Computed properties of Sn2Ge3Se6 (C2)

Sn2Ge3Se6 was built from Sn5Se6 (C2/m) by replacing 60% of the Sn by Ge in an ordered pattern.

Structure relaxed by r2SCAN in our DFT code. Relaxed separately: PBEsol (our DFT code) and the machine-learned potential MACE-MPA-0.

Computing times, on virtual CPUs of a shared AMD EPYC server
Method | k-points | One run
r2SCAN (our DFT code) | 6×6×5 | 3.9 min on 1 CPU
PBEsol (our DFT code) | 6×6×5 | 2.2 min on 1 CPU
r2SCAN+rVV10 (VASP) | 6×6×5 | not given
HSE06 (our DFT code) | 6×6×5 | 1.9 min on 12 CPUs
MACE-MPA-0 | n/a | under 1 s on 1 CPU
One run is the wall time to compute the 11-atom cell from scratch, at fixed geometry with those k-points, plus any analysis of its bands, orbitals and charges, which differs between methods.

The density of states is a broadened average over interpolated bands, and can be 20% or more from the value at the Fermi level itself.

Property | Method and value
Formation energy (eV/atom) | r2SCAN gives −0.253, PBEsol gives −0.295, MACE-MPA-0 gives −0.301
Volume per atom (Å³) | r2SCAN gives 25.47, PBEsol gives 23.98, MACE-MPA-0 gives 26.08
Bulk modulus (GPa) | PBEsol gives 43
Density of states within 0.4 eV of E_F (states/eV per atom) | r2SCAN gives 0.30, PBEsol gives 0.36

It has no band gap in r2SCAN. GAM in the program VASP disagrees on the volume per atom, giving 30.93 Å³.

At 0 K, r2SCAN finds it unstable, with imaginary vibration at the zone centre (down to 53i cm⁻¹), though PBEsol finds no imaginary vibration at the zone centre. Its r2SCAN energy of mixing from Sn5Se6 and Ge5Se6 in the C2/m structure is −5 meV/atom.

data_Sn2Ge3Se6
_symmetry_space_group_name_H-M 'C2'
_symmetry_Int_Tables_number 5
_cell_length_a 6.919
_cell_length_b 12.106
_cell_length_c 7.054
_cell_angle_alpha 90
_cell_angle_beta 108.48
_cell_angle_gamma 90
loop_
_atom_site_label
_atom_site_fract_x
_atom_site_fract_y
_atom_site_fract_z
Se1 0.2644 0.4939 0.2593
Se2 0.2403 0.1663 0.2308
Se3 0.2326 0.8306 0.2333
Sn1 0 0.0028 0
Ge1 0 0.3188 0
Ge2 0 0.682 0
Sn2 0 0.1629 0.5
Ge3 0 0.8521 0.5